Relaxed structures: As2Se3

In As2Se3, every As atom was replaced by P, Sb or Bi. Each began in the structure of As2Se3, and the atoms and the lattice relaxed within its symmetry.

As2Se3 (P-3m1), relaxed in r2SCAN+D3(BJ) (VASP):
{"group": "P-3m1", "cell": {"a": 3.755, "c": 9.509}, "sites": [["As", "2d", "1/3", "2/3", 0.1838], ["Se", "1a", 0, 0, 0], ["Se", "2d", "1/3", "2/3", 0.6626]]}

As2Se3 (P-3m1), relaxed in rev-vdW-DF2 (VASP):
{"group": "P-3m1", "cell": {"a": 3.79, "c": 9.49}, "sites": [["As", "2d", "1/3", "2/3", 0.1858], ["Se", "1a", 0, 0, 0], ["Se", "2d", "1/3", "2/3", 0.6579]]}

As2Se3 (P-3m1), relaxed in LDA (GPAW):
{"group": "P-3m1", "cell": {"a": 3.718, "c": 9.222}, "sites": [["As", "2d", "1/3", "2/3", 0.1866], ["Se", "1a", 0, 0, 0], ["Se", "2d", "1/3", "2/3", 0.6547]]}

As2Se3 (P-3m1), relaxed in vdW-DF3-opt2 (Quantum ESPRESSO):
{"group": "P-3m1", "cell": {"a": 3.789, "c": 9.482}, "sites": [["As", "2d", "1/3", "2/3", 0.1859], ["Se", "1a", 0, 0, 0], ["Se", "2d", "1/3", "2/3", 0.6579]]}

As2Se3 (P-3m1), relaxed in HSE06+D3(BJ) (VASP):
{"group": "P-3m1", "cell": {"a": 3.695, "c": 9.251}, "sites": [["As", "2d", "1/3", "2/3", 0.1865], ["Se", "1a", 0, 0, 0], ["Se", "2d", "1/3", "2/3", 0.6568]]}

As2Se3 (P-3m1), relaxed in PBEsol+D3(BJ) (SIESTA):
{"group": "P-3m1", "cell": {"a": 3.728, "c": 9.129}, "sites": [["As", "2d", "1/3", "2/3", 0.191], ["Se", "1a", 0, 0, 0], ["Se", "2d", "1/3", "2/3", 0.645]]}

P2Se3 (P-3m1), unstable to distortion according to a learned potential, relaxed in rev-vdW-DF2 (VASP):
{"group": "P-3m1", "cell": {"a": 3.638, "c": 9.288}, "sites": [["P", "2d", "1/3", "2/3", 0.1802], ["Se", "1a", 0, 0, 0], ["Se", "2d", "1/3", "2/3", 0.6656]]}

P2Se3 (P-3m1), unstable to distortion according to a learned potential, relaxed in LDA (GPAW):
{"group": "P-3m1", "cell": {"a": 3.574, "c": 9.047}, "sites": [["P", "2d", "1/3", "2/3", 0.1804], ["Se", "1a", 0, 0, 0], ["Se", "2d", "1/3", "2/3", 0.6635]]}

P2Se3 (P-3m1), unstable to distortion according to a learned potential, relaxed in vdW-DF3-opt2 (Quantum ESPRESSO):
{"group": "P-3m1", "cell": {"a": 3.636, "c": 9.282}, "sites": [["P", "2d", "1/3", "2/3", 0.18], ["Se", "1a", 0, 0, 0], ["Se", "2d", "1/3", "2/3", 0.6657]]}

P2Se3 (P-3m1), unstable to distortion according to a learned potential, relaxed in HSE06+D3(BJ) (VASP):
{"group": "P-3m1", "cell": {"a": 3.543, "c": 9.027}, "sites": [["P", "2d", "1/3", "2/3", 0.1806], ["Se", "1a", 0, 0, 0], ["Se", "2d", "1/3", "2/3", 0.6649]]}

P2Se3 (P-3m1), unstable to distortion according to a learned potential, relaxed in PBEsol+D3(BJ) (SIESTA):
{"group": "P-3m1", "cell": {"a": 3.583, "c": 8.933}, "sites": [["P", "2d", "1/3", "2/3", 0.1839], ["Se", "1a", 0, 0, 0], ["Se", "2d", "1/3", "2/3", 0.655]]}

Sb2Se3 (P-3m1), relaxed in r2SCAN+D3(BJ) (VASP):
{"group": "P-3m1", "cell": {"a": 4.014, "c": 9.85}, "sites": [["Sb", "2d", "1/3", "2/3", 0.1903], ["Se", "1a", 0, 0, 0], ["Se", "2d", "1/3", "2/3", 0.6525]]}

Sb2Se3 (P-3m1), relaxed in rev-vdW-DF2 (VASP):
{"group": "P-3m1", "cell": {"a": 4.044, "c": 9.805}, "sites": [["Sb", "2d", "1/3", "2/3", 0.1921], ["Se", "1a", 0, 0, 0], ["Se", "2d", "1/3", "2/3", 0.6474]]}

Sb2Se3 (P-3m1), relaxed in HSE06+D3(BJ) (VASP):
{"group": "P-3m1", "cell": {"a": 3.95, "c": 9.587}, "sites": [["Sb", "2d", "1/3", "2/3", 0.193], ["Se", "1a", 0, 0, 0], ["Se", "2d", "1/3", "2/3", 0.646]]}

Sb2Se3 (P-3m1), relaxed in PBEsol+D3(BJ) (SIESTA):
{"group": "P-3m1", "cell": {"a": 3.971, "c": 9.439}, "sites": [["Sb", "2d", "1/3", "2/3", 0.1977], ["Se", "1a", 0, 0, 0], ["Se", "2d", "1/3", "2/3", 0.6335]]}

Bi2Se3 (P-3m1), relaxed in r2SCAN+D3(BJ) (VASP):
{"group": "P-3m1", "cell": {"a": 4.135, "c": 9.974}, "sites": [["Bi", "2d", "1/3", "2/3", 0.1939], ["Se", "1a", 0, 0, 0], ["Se", "2d", "1/3", "2/3", 0.6501]]}

Bi2Se3 (P-3m1), relaxed in rev-vdW-DF2 (VASP):
{"group": "P-3m1", "cell": {"a": 4.156, "c": 9.959}, "sites": [["Bi", "2d", "1/3", "2/3", 0.1948], ["Se", "1a", 0, 0, 0], ["Se", "2d", "1/3", "2/3", 0.6461]]}

Bi2Se3 (P-3m1), relaxed in HSE06+D3(BJ) (VASP):
{"group": "P-3m1", "cell": {"a": 4.076, "c": 9.693}, "sites": [["Bi", "2d", "1/3", "2/3", 0.197], ["Se", "1a", 0, 0, 0], ["Se", "2d", "1/3", "2/3", 0.643]]}

Bi2Se3 (P-3m1), relaxed in PBEsol+D3(BJ) (SIESTA):
{"group": "P-3m1", "cell": {"a": 4.087, "c": 9.539}, "sites": [["Bi", "2d", "1/3", "2/3", 0.2004], ["Se", "1a", 0, 0, 0], ["Se", "2d", "1/3", "2/3", 0.6315]]}

P2Se3 (P-3m1), held on the lattice of As2Se3, relaxed in r2SCAN+D3(BJ) (VASP):
{"group": "P-3m1", "cell": {"a": 3.755, "c": 9.508}, "sites": [["P", "2d", "1/3", "2/3", 0.1718], ["Se", "1a", 0, 0, 0], ["Se", "2d", "1/3", "2/3", 0.6831]]}

P2Se3 (P-3m1), held on the lattice of As2Se3, relaxed in rev-vdW-DF2 (VASP):
{"group": "P-3m1", "cell": {"a": 3.79, "c": 9.489}, "sites": [["P", "2d", "1/3", "2/3", 0.1736], ["Se", "1a", 0, 0, 0], ["Se", "2d", "1/3", "2/3", 0.6789]]}

P2Se3 (P-3m1), held on the lattice of As2Se3, relaxed in HSE06+D3(BJ) (VASP):
{"group": "P-3m1", "cell": {"a": 3.696, "c": 9.255}, "sites": [["P", "2d", "1/3", "2/3", 0.1739], ["Se", "1a", 0, 0, 0], ["Se", "2d", "1/3", "2/3", 0.679]]}

P2Se3 (P-3m1), held on the lattice of As2Se3, relaxed in PBEsol+D3(BJ) (SIESTA):
{"group": "P-3m1", "cell": {"a": 3.728, "c": 9.131}, "sites": [["P", "2d", "1/3", "2/3", 0.1779], ["Se", "1a", 0, 0, 0], ["Se", "2d", "1/3", "2/3", 0.6677]]}
